Relaxed structures: TaNb2CN2

One point defect at a time was put into strained TaNb2CN2: C vacancy; Nb vacancy; Nb-on-Ta antisite. The perfect cell has 24 atoms. Its lattice was held, and the atoms relaxed.

TaNb2CN2 (P-6m2), under +1.5% of biaxial strain in the (0001) plane (on the ordered crystal's own axes), relaxed in PBEsol (VASP):
{"group": "P-6m2", "cell": {"a": 3.006, "c": 8.522}, "sites": [["C", "1a", 0, 0, 0], ["N", "2g", 0, 0, 0.3379], ["Nb", "2h", "1/3", "2/3", 0.1651], ["Ta", "1d", "1/3", "2/3", 0.5]]}

A neutral C vacancy in TaNb2CN2 (P-6m2), under +1.5% of biaxial strain in the (0001) plane (on the ordered crystal's own axes), 24-atom cell, relaxed in PBEsol (VASP):
{"group": "P-6m2", "cell": {"a": 6.012, "c": 8.522}, "sites": [["C", "3j", 0.3361, 0.168, 0], ["N", "2h", "1/3", "2/3", 0.3355], ["N", "6n", 0.336, 0.168, 0.3373], ["Nb", "2g", 0, 0, 0.1651], ["Nb", "6n", 0.5024, 0.0049, 0.1678], ["Ta", "1b", 0, 0, 0.5], ["Ta", "3k", 0.0014, 0.5007, 0.5]]}

A neutral Nb vacancy in TaNb2CN2 (P-6m2), under +1.5% of biaxial strain in the (0001) plane (on the ordered crystal's own axes), 24-atom cell, relaxed in PBEsol (VASP):
{"group": "P3m1", "cell": {"a": 6.012, "c": 8.522}, "sites": [["C", "1b", "1/3", "2/3", 0.9964], ["C", "3d", 0.3605, 0.1802, 0.0056], ["N", "1b", "1/3", "2/3", 0.3398], ["N", "1b", "1/3", "2/3", 0.6635], ["N", "3d", 0.3293, 0.1647, 0.3377], ["N", "3d", 0.3543, 0.1772, 0.657], ["Nb", "1a", 0, 0, 0.1512], ["Nb", "3d", 0.0026, 0.5013, 0.165], ["Nb", "3d", 0.5077, 0.0153, 0.8353], ["Ta", "1a", 0, 0, 0.5111], ["Ta", "3d", 0.0004, 0.5002, 0.5005]]}

A neutral Nb-on-Ta antisite in TaNb2CN2 (P-6m2), under +1.5% of biaxial strain in the (0001) plane (on the ordered crystal's own axes), 24-atom cell, relaxed in PBEsol (VASP):
{"group": "P-6m2", "cell": {"a": 6.012, "c": 8.522}, "sites": [["C", "1c", "1/3", "2/3", 0], ["C", "3j", 0.3329, 0.1664, 0], ["N", "2h", "1/3", "2/3", 0.3381], ["N", "6n", 0.3357, 0.1678, 0.3376], ["Nb", "1b", 0, 0, 0.5], ["Nb", "2g", 0, 0, 0.1655], ["Nb", "6n", 0.5, 0, 0.1651], ["Ta", "3k", 0.5005, 0.001, 0.5]]}
